Relaxed structures: BaBiO2Br

Films of BaBiO2Br with (100) faces were cut to different thicknesses. Each has the bulk's composition, and bare surfaces. Indices refer to the conventional cell of the ordered crystal (I4mm). The in-plane lattice was held at the bulk's, and all atoms relaxed.

The (100) surface of BaBiO2Br (I4mm), 4.1 Å film, relaxed in PBEsol (Quantum ESPRESSO):
10
Lattice="4.0585 0 0 0 13.4449 0 0 0 15.0292" pbc="T T F"
O 0 10.26 5.495
Bi 2.029 9.236 5.584
Br 0 6.724 5.979
Ba 2.029 4.394 7.136
O 0 2.997 7.449
O 2.029 9.72 7.58
Ba 0 11.117 7.893
Br 2.029 0.002 9.05
Bi 0 2.514 9.445
O 2.029 3.537 9.535

The (100) surface of BaBiO2Br (I4mm), 6.1 Å film, relaxed in PBEsol (Quantum ESPRESSO):
15
Lattice="4.0585 0 0 0 13.4449 0 0 0 17.0584" pbc="T T F"
Br 2.029 12.378 6.111
O 0 9.959 6.448
Ba 2.029 4.791 6.478
Bi 2.029 9.331 6.529
O 0 3.529 6.665
Bi 0 2.467 8.529
O 2.029 3.373 8.529
Br 0 6.732 8.529
O 2.029 9.981 8.529
Ba 0 11.754 8.529
O 0 3.529 10.394
Bi 2.029 9.331 10.53
Ba 2.029 4.791 10.58
O 0 9.959 10.61
Br 2.029 12.378 10.948

The (100) surface of BaBiO2Br (I4mm), 8.1 Å film, relaxed in PBEsol (Quantum ESPRESSO):
20
Lattice="4.0585 0 0 0 13.4449 0 0 0 19.0876" pbc="T T F"
Ba 2.029 4.589 6.114
O 0 3.281 6.211
O 0 9.86 6.535
Bi 2.029 9.002 6.866
Br 2.029 0.065 6.973
Br 0 6.551 7.999
Bi 0 2.313 8.084
O 2.029 3.375 8.277
Ba 0 11.541 8.646
O 2.029 9.925 8.694
O 0 3.202 10.394
Ba 2.029 4.818 10.442
O 0 10.098 10.81
Bi 2.029 9.036 11.003
Br 2.029 13.273 11.089
Br 0 6.788 12.115
Bi 0 2.279 12.222
O 2.029 3.138 12.552
O 2.029 10.003 12.876
Ba 0 11.311 12.974
